Relaxed structures: Sr2SnTiO6

In Sr2SnTiO6, every Ti atom was replaced by Zr or Pb. Each began in the structure of Sr2SnTiO6, and the atoms and the lattice relaxed within its symmetry.

Sr2SnTiO6 (I4/m), relaxed in WC (Quantum ESPRESSO):
{"group": "I4/m", "cell": {"a": 5.584, "c": 8.036}, "sites": [["O", "4e", 0, 0, 0.2438], ["O", "8h", 0.1993, 0.2878, 0], ["Sn", "2b", 0, 0, 0.5], ["Sr", "4d", 0, 0.5, 0.25], ["Ti", "2a", 0, 0, 0]]}

Sr2SnPbO6 (I4/m), unstable to distortion according to a learned potential, relaxed in WC (Quantum ESPRESSO):
{"group": "I4/m", "cell": {"a": 5.752, "c": 8.46}, "sites": [["O", "4e", 0, 0, 0.2557], ["O", "8h", 0.1752, 0.6871, 0.5], ["Pb", "2a", 0, 0, 0], ["Sn", "2b", 0, 0, 0.5], ["Sr", "4d", 0, 0.5, 0.25]]}

Sr2SnZrO6 (I4/m), held on the lattice of Sr2SnTiO6, relaxed in PBEsol (VASP):
{"group": "I4/m", "cell": {"a": 5.585, "c": 8.03}, "sites": [["O", "4e", 0, 0, 0.2512], ["O", "8h", 0.1892, 0.6918, 0.5], ["Sn", "2b", 0, 0, 0.5], ["Sr", "4d", 0, 0.5, 0.25], ["Zr", "2a", 0, 0, 0]]}
